CuAlSn2O6 (R3)

The starting structure is that of ZnSnO3 (R-3), with Zn replaced by equal parts of Cu and Al in one ordered arrangement.

VASP relaxed the cell in PBEsol, with PBE PAW potentials (O, Al, Cu, Sn_d), a 520 eV cutoff, Gaussian smearing of 0.1 eV. That geometry also served for local-orbital PBE+U (GPAW; U = 5.0 eV on Cu 3d). A copy was also relaxed with the machine-learned potential MACE-MPA-0.

Computing times, on virtual CPUs of a shared server
Method | k-points | One run
PBEsol (VASP) | 8×8×8 | 2.9 min on 2 CPUs
MACE-MPA-0 | n/a | 2 s on 1 CPU
One run is the wall time to compute the 10-atom cell from scratch, at fixed geometry with those k-points, plus any analysis of its bands, orbitals and charges, which differs between methods.

The density of states is a broadened average over interpolated bands, and can be 20% or more from the value at the Fermi level itself. The orbitals' densities at the program's own Fermi level add up to more than the PBEsol density of states. Two such values in three are over 10% too low, and some by half.

Formation energy (eV/atom): PBEsol gives −1.750, MACE-MPA-0 gives −1.780
Volume per atom (Å³): PBEsol gives 10.93, MACE-MPA-0 gives 11.31
Bulk modulus (GPa): MACE-MPA-0 gives 166
Density of states at E_F (states/eV per atom): PBEsol gives 0.14, PBE+U gives 0.06

It has no band gap in PBEsol, and the states at the Fermi level are mainly Cu d.

At 0 K, MACE-MPA-0 finds no imaginary vibration in a supercell of 80 atoms.

The crystal is trigonal (R3). Its primitive cell in POSCAR format:
CuAlSn2O6
1.0
2.6347 1.5211 4.5471
-2.6347 1.5211 4.5471
0 -3.0423 4.5471
O Al Cu Sn
6 1 1 2
Direct
0.097 0.4482 0.7252
0.7252 0.097 0.4482
0.4482 0.7252 0.097
0.988 0.5545 0.2301
0.5545 0.2301 0.988
0.2301 0.988 0.5545
0.3542 0.3542 0.3542
0.6082 0.6082 0.6082
0.144 0.144 0.144
0.8506 0.8506 0.8506